Trigonal Ca3NiTiO6 from first principles

The starting structure is Materials Project mp-997184.

VASP relaxed the atoms and the lattice in PBE+U, with PBE PAW potentials (O, Ca_pv, Ti_pv, Ni_pv), a 520 eV cutoff, Gaussian smearing of 0.05 eV, U = 6.2 eV on Ni d and 4×4×4 k-points along the computed cell's own vectors. r2SCAN was run once at that geometry, with no U, from the same starting spins. The spins are collinear and spin–orbit coupling is left out, so no moment has an orbital part. An atom's moment is the part within a sphere round it, so the atoms' moments needn't add up to the cell's. In a test, such moments on V to Ni lay typically 0.2 to 0.4 μB from measured ordered moments. In a test, a search of spin orders like the one below ended with antiparallel spins for three in four known antiferromagnets, and with parallel ones for seven in eight ferromagnets.

Computing times, on virtual CPUs of a shared Intel Xeon server
Method | k-points | Work | Runs | Total CPU time
PBE+U (VASP) | 4×4×4 | 1 cell of 22 atoms, relaxed | 3 | 52 min
r2SCAN (VASP) | 4×4×4 | 1 cell of 22 atoms, fixed geometry | 1 | 41 min
A total includes any relaxation, mostly from another method's geometry, and further runs for band edges, spin states, other properties or references, whose cells and meshes can differ.

The PBE+U formation energy is against the pure elements, each relaxed by the same method but with no U on Ni. It includes the fitted corrections of Wang et al. (2021) that the Materials Project uses: −0.687 eV for each O and −2.541 eV for each Ni. In a test on known compounds, such values lay typically 0.05 eV per atom from measured enthalpies, and over 0.18 in one case of ten. It doesn't show whether the crystal is stable against other compounds.

Property | Method and value
Net spin moment of the 22-atom cell | PBE+U gives 4.00 μB, r2SCAN gives 4.00 μB
Formation energy | PBE+U gives −3.002 eV/atom
Volume | PBE+U gives 12.22 Å³ per atom

In PBE+U the state given has parallel spins, and a gap at the computed k-points. Its spins started with sizes of 0.6 μB on Ti and 3 μB on Ni. The crystal was first relaxed from a start with parallel spins, and one other pattern of signs was then tried at that geometry. The first state is the one given. The other had antiparallel spins that cancel, and lay within 1 meV per atom of Ni of it, above or below. So small a difference leaves the true order open. The relaxation kept the symmetry of the atoms and their starting spins. Any distortions of under 0.02 Å were then averaged out.

The crystal is trigonal (R-3c). Its 22-atom cell in POSCAR format:
Ca3NiTiO6
1.0
4.6698 2.6961 3.5593
-4.6698 2.6961 3.5593
0 -5.3922 3.5593
O Ca Ti Ni
12 6 2 2
Direct
0.2068 0.5414 0.4211
0.7932 0.4586 0.5789
0.5789 0.7932 0.4586
0.4586 0.5789 0.7932
0.0414 0.7068 0.9211
0.9211 0.0414 0.7068
0.2932 0.0789 0.9586
0.0789 0.9586 0.2932
0.9586 0.2932 0.0789
0.5414 0.4211 0.2068
0.4211 0.2068 0.5414
0.7068 0.9211 0.0414
0.6057 0.25 0.8943
0.1057 0.3943 0.75
0.75 0.1057 0.3943
0.3943 0.75 0.1057
0.8943 0.6057 0.25
0.25 0.8943 0.6057
0.5 0.5 0.5
0 0 0
0.75 0.75 0.75
0.25 0.25 0.25

Spin moments in μB, in the same order of atoms:
PBE+U: 0.03 0.03 0.03 0.03 0.03 0.03 0.03 0.03 0.03 0.03 0.03 0.03 0.01 0.01 0.01 0.01 0.01 0.01 0.00 0.00 1.76 1.76
r2SCAN: 0.06 0.06 0.06 0.06 0.06 0.06 0.06 0.06 0.06 0.06 0.06 0.06 0.00 0.00 0.00 0.00 0.00 0.00 −0.01 −0.01 1.62 1.62